Ca2As5P (Cm)

This crystal was modelled from CaAs3 (P-1) by replacing 16.7% of the As by P in an ordered pattern.

How was it computed?
The geometry is from r2SCAN (VASP, 450 eV cutoff) under symmetry constraints. Single-point runs followed with LDA (GPAW). Values from PBEsol (VASP) and the machine-learned potential PET-OMAD-S follow a separate relaxation.

Computing times, on virtual CPUs of a shared server
Method | k-points | One run
r2SCAN (VASP) | 6×7×6 | not given
r2SCAN (GPAW) | 6×7×6 | 3.1 min on 8 CPUs
PBEsol (VASP) | 6×7×6 | not given
LDA (GPAW) | 6×7×6 | 4.4 min on 2 CPUs
TPSS (VASP) | 6×7×6 | not given
PET-OMAD-S | n/a | under 1 s on 1 CPU
One run is the wall time to compute the 8-atom cell from scratch, at fixed geometry with those k-points, plus any analysis of its bands, orbitals and charges, which differs between methods.

The density of states is a broadened average over interpolated bands, and can be 20% or more from the value at the Fermi level itself. The formation energy's elemental references include orthorhombic P.

Where are the atoms?
Monoclinic, Cm (No. 8), with a = 9.048 Å, b = 7.566 Å, c = 5.808 Å, β = 112.6°
Ca 2a (0.663, 0, 0.340), 2a (0.331, 0, 0.650)
P 2a (0.007, 0, 0.210)
As 2a (0.990, 0, 0.793), 4b (0.139, 0.269, 0.799), 4b (0.366, 0.242, 0.205)

What does the calculation predict?
Formation energy (eV/atom): r2SCAN gives −0.684, PBEsol gives −0.582, PET-OMAD-S gives −0.589
Volume per atom (Å³): r2SCAN gives 22.94, PBEsol gives 21.77, PET-OMAD-S gives 21.77
Bulk modulus (GPa): PET-OMAD-S gives 47
Density of states within 0.4 eV of E_F (states/eV per atom): r2SCAN gives 0.07, PBEsol gives 0.14, LDA gives 0.12

It has no band gap in r2SCAN, and the states at the Fermi level are mainly As p.

What is known of its stability?
At 0 K, PET-OMAD-S finds no imaginary vibration in a supercell of 64 atoms. Its r2SCAN energy of mixing from CaAs3 and CaP3 in the C2/m structure is +7 meV/atom.